Relaxed structures: CoCu2

Films of CoCu2 with (100) faces were cut to different thicknesses. Each has the bulk's composition, and bare surfaces. Indices refer to the conventional cell of the ordered crystal (I4/mmm). On the cubic axes of the simpler crystal in which Co and Cu aren't told apart, (100) is of the type {110}. The in-plane lattice was held at the bulk's, and all atoms relaxed.

CoCu2 (I4/mmm), spin-polarized, relaxed in PBE (SIESTA):
{"group": "I4/mmm", "cell": {"a": 2.483, "c": 11.289}, "sites": [["Co", "2a", 0, 0, 0], ["Cu", "4e", 0, 0, 0.3343]]}

The (100) surface of CoCu2 (I4/mmm), 3.7 Å film, spin-polarized, relaxed in PBEsol (VASP):
9
Lattice="11.0168 0 0 0 2.4518 0 0 0 15.452" pbc="T T F"
Cu 1.751 1.226 6.515
Cu 9.266 1.226 6.515
Co 5.508 1.226 6.686
Co 0 0 7.726
Cu 3.568 0 7.726
Cu 7.449 0 7.726
Co 5.508 1.226 8.766
Cu 1.751 1.226 8.937
Cu 9.266 1.226 8.937

The (100) surface of CoCu2 (I4/mmm), 3.7 Å film, spin-polarized, relaxed in PBE (SIESTA):
9
Lattice="11.2898 0 0 0 2.4829 0 0 0 15.452" pbc="T T F"
Cu 1.799 1.241 6.486
Cu 9.491 1.241 6.486
Co 5.645 1.241 6.668
Co 0 0 7.726
Cu 3.668 0 7.726
Cu 7.622 0 7.726
Co 5.645 1.241 8.784
Cu 1.799 1.241 8.966
Cu 9.491 1.241 8.966

The (100) surface of CoCu2 (I4/mmm), 4.9 Å film, spin-polarized, relaxed in PBEsol (VASP):
12
Lattice="11.0168 0 0 0 2.4518 0 0 0 16.6781" pbc="T T F"
Co 5.508 1.226 6.502
Cu 1.573 1.226 6.674
Cu 9.444 1.226 6.674
Cu 3.562 0 7.484
Cu 7.455 0 7.484
Co 0 0 8.042
Co 5.508 1.226 8.636
Cu 1.947 1.226 9.194
Cu 9.07 1.226 9.194
Cu 3.936 0 10.004
Cu 7.081 0 10.004
Co 0 0 10.176

The (100) surface of CoCu2 (I4/mmm), 4.9 Å film, spin-polarized, relaxed in PBE (SIESTA):
12
Lattice="11.2898 0 0 0 2.4829 0 0 0 16.6781" pbc="T T F"
Co 5.645 1.241 6.475
Cu 1.596 1.241 6.635
Cu 9.694 1.241 6.635
Cu 3.643 0 7.473
Cu 7.647 0 7.473
Co 0 0 8.047
Co 5.645 1.241 8.631
Cu 2.002 1.241 9.205
Cu 9.288 1.241 9.205
Cu 4.049 0 10.043
Cu 7.24 0 10.043
Co 0 0 10.203

The (100) surface of CoCu2 (I4/mmm), 6.1 Å film, spin-polarized, relaxed in PBEsol (VASP):
15
Lattice="11.0168 0 0 0 2.4518 0 0 0 17.9041" pbc="T T F"
Cu 1.743 1.226 6.531
Cu 9.274 1.226 6.531
Co 5.508 1.226 6.704
Cu 3.623 0 7.654
Cu 7.394 0 7.654
Co 0 0 7.758
Cu 1.835 1.226 8.952
Co 5.508 1.226 8.952
Cu 9.182 1.226 8.952
Co 0 0 10.146
Cu 3.623 0 10.25
Cu 7.394 0 10.25
Co 5.508 1.226 11.2
Cu 1.743 1.226 11.373
Cu 9.274 1.226 11.373

The (100) surface of CoCu2 (I4/mmm), 6.1 Å film, spin-polarized, relaxed in PBE (SIESTA):
15
Lattice="11.2898 0 0 0 2.4829 0 0 0 17.9041" pbc="T T F"
Cu 1.776 1.241 6.491
Cu 9.513 1.241 6.491
Co 5.645 1.241 6.679
Cu 3.715 0 7.635
Cu 7.575 0 7.635
Co 0 0 7.76
Cu 1.895 1.241 8.952
Co 5.645 1.241 8.952
Cu 9.395 1.241 8.952
Co 0 0 10.144
Cu 3.715 0 10.269
Cu 7.575 0 10.269
Co 5.645 1.241 11.225
Cu 1.776 1.241 11.413
Cu 9.513 1.241 11.413
